Relaxed structures: Mg2In3AlO8

One point defect at a time was put into Mg2In3AlO8: In-on-Mg antisite; In vacancy. The perfect cell has 28 atoms. Its lattice was held, and the atoms relaxed.

A neutral In-on-Mg antisite in Mg2In3AlO8 (R-3m), 28-atom cell, relaxed in PBEsol (VASP):
28
Lattice="-3.1107 5.3878 0 3.1107 5.3878 0 -3.1107 1.7959 -10.0275" pbc="T T T"
Al 0 7.184 -9.974
Mg -3.111 5.388 -9.422
O -3.111 3.412 -8.86
O -4.821 6.376 -8.86
O -1.4 6.376 -8.86
O -3.111 8.98 -8.626
In -1.566 2.688 -7.484
In 0 5.4 -7.484
In -1.544 8.075 -7.484
O 0 7.184 -6.328
O -1.403 4.402 -6.161
O -3.111 7.36 -6.161
O -1.708 9.79 -6.161
Mg -3.111 5.388 -5.636
Al -3.111 8.98 -5.026
Mg 0 7.184 -4.381
O -1.4 2.784 -3.88
O 0 5.208 -3.88
O -1.711 8.171 -3.88
O -3.111 5.388 -3.693
In -1.551 4.487 -2.549
In -3.111 7.189 -2.549
In -1.56 9.875 -2.549
O 0 3.592 -1.358
O -1.78 6.156 -1.161
O 1.78 6.156 -1.161
O 0 9.239 -1.161
In 0 7.184 -0.671

A neutral In vacancy in Mg2In3AlO8 (R-3m), 28-atom cell, spin-polarized, relaxed in PBEsol (VASP):
{"group": "C2/m", "cell": {"a": 10.776, "b": 6.221, "c": 10.651, "beta": 109.71}, "sites": [["Al", "4i", 0.2493, 0.5, 0.7487], ["In", "2a", 0, 0, 0], ["In", "4e", 0.25, 0.25, 0], ["In", "4f", 0.25, 0.25, 0.5], ["Mg", "4i", 0.0621, 0.5, 0.1888], ["Mg", "4i", 0.064, 0, 0.6902], ["O", "4i", 0.1285, 0, 0.8852], ["O", "4i", 0.1356, 0, 0.3649], ["O", "4i", 0.1387, 0.5, 0.8663], ["O", "4i", 0.1414, 0.5, 0.3804], ["O", "8j", 0.1345, 0.2245, 0.1329], ["O", "8j", 0.1505, 0.268, 0.6473]]}
